Relaxed structures from a DFT study of In2O3 (Ia-3) with Al on 6.25% of the In sites (1.9×10²¹ cm⁻³); periodic array of neutral dopants, site beside 6 O, at the undoped r2SCAN lattice

They can include metastable forms, forms that only their symmetry keeps from distorting, and reference structures, such as a clean host or a free molecule. Many lattices were held, and may come from another functional.

A doped cell (AlIn15O24), relaxed in r2SCAN on the undoped crystal's lattice:
{"group": "R-3", "cell": {"a": 14.364, "c": 8.796}, "sites": [["Al", "3a", 0, 0, 0], ["In", "9e", 0, 0.5, 0], ["In", "18f", 0.014, 0.7785, 0.0199], ["In", "18f", 0.0708, 0.176, 0.6482], ["O", "18f", 0.0024, 0.2722, 0.7388], ["O", "18f", 0.0112, 0.4821, 0.752], ["O", "18f", 0.0633, 0.1659, 0.3943], ["O", "18f", 0.0675, 0.9297, 0.8857]]}

A doped cell (AlIn15O24), relaxed in r2SCAN on the undoped crystal's lattice:
{"group": "C2", "cell": {"a": 14.364, "b": 10.157, "c": 10.157, "beta": 135.0}, "sites": [["Al", "2a", 0, 0.9674, 0], ["In", "2a", 0, 0.4669, 0], ["In", "2b", 0, 0.0342, 0.5], ["In", "2b", 0, 0.5343, 0.5], ["In", "4c", 0.0309, 0.7529, 0.2785], ["In", "4c", 0.0342, 0.2463, 0.7869], ["In", "4c", 0.2459, 0.997, 0.0329], ["In", "4c", 0.246, 0.2455, 0.2485], ["In", "4c", 0.2468, 0.0009, 0.5275], ["In", "4c", 0.2469, 0.7535, 0.2481], ["O", "4c", 0.0997, 0.1055, 0.0127], ["O", "4c", 0.1093, 0.8502, 0.9814], ["O", "4c", 0.1102, 0.8821, 0.5128], ["O", "4c", 0.1106, 0.6188, 0.2071], ["O", "4c", 0.1112, 0.3821, 0.7066], ["O", "4c", 0.1183, 0.3466, 0.2602], ["O", "4c", 0.1187, 0.1572, 0.4802], ["O", "4c", 0.1221, 0.6557, 0.7635], ["O", "4c", 0.141, 0.9049, 0.2642], ["O", "4c", 0.1517, 0.6109, 0.5184], ["O", "4c", 0.1555, 0.1101, 0.7898], ["O", "4c", 0.1557, 0.3855, 0.0232]]}
